Relaxed structures: MgYZn

In MgYZn, a fraction x of the Mg atoms was replaced by In. Every composition used one cell of 9 atoms with 3 of these sites, and the atoms and the lattice relaxed.

MgYZn (P-62m), relaxed in r2SCAN (VASP):
{"group": "P-62m", "cell": {"a": 7.516, "c": 4.155}, "sites": [["Mg", "3g", 0, 0.2444, 0.5], ["Y", "3f", 0, 0.5875, 0], ["Zn", "1a", 0, 0, 0], ["Zn", "2d", "1/3", "2/3", 0.5]]}

MgYZn (P-62m), relaxed in PBEsol (VASP):
{"group": "P-62m", "cell": {"a": 7.435, "c": 4.127}, "sites": [["Mg", "3g", 0, 0.2464, 0.5], ["Y", "3f", 0, 0.5882, 0], ["Zn", "1a", 0, 0, 0], ["Zn", "2d", "1/3", "2/3", 0.5]]}

Mg2InY3Zn3 (Amm2), relaxed in PBEsol (VASP):
{"group": "Amm2", "cell": {"a": 4.347, "b": 12.48, "c": 7.193}, "sites": [["In", "2b", 0.5, 0, 0.7546], ["Mg", "4e", 0.5, 0.1224, 0.1213], ["Y", "2a", 0, 0, 0.4203], ["Y", "4d", 0, 0.2065, 0.7908], ["Zn", "2a", 0, 0, 0.0048], ["Zn", "4e", 0.5, 0.1671, 0.498]]}

MgIn2Y3Zn3 (Amm2), relaxed in PBEsol (VASP):
{"group": "Amm2", "cell": {"a": 4.299, "b": 12.475, "c": 7.231}, "sites": [["In", "4e", 0.5, 0.1262, 0.8769], ["Mg", "2b", 0.5, 0, 0.2435], ["Y", "2a", 0, 0, 0.5851], ["Y", "4d", 0, 0.2088, 0.2072], ["Zn", "2a", 0, 0, 0.0045], ["Zn", "4e", 0.5, 0.1635, 0.4993]]}

InYZn (P-62m), relaxed in PBEsol (VASP):
{"group": "P-62m", "cell": {"a": 7.209, "c": 4.301}, "sites": [["In", "3g", 0, 0.2542, 0.5], ["Y", "3f", 0, 0.5855, 0], ["Zn", "1a", 0, 0, 0], ["Zn", "2d", "1/3", "2/3", 0.5]]}
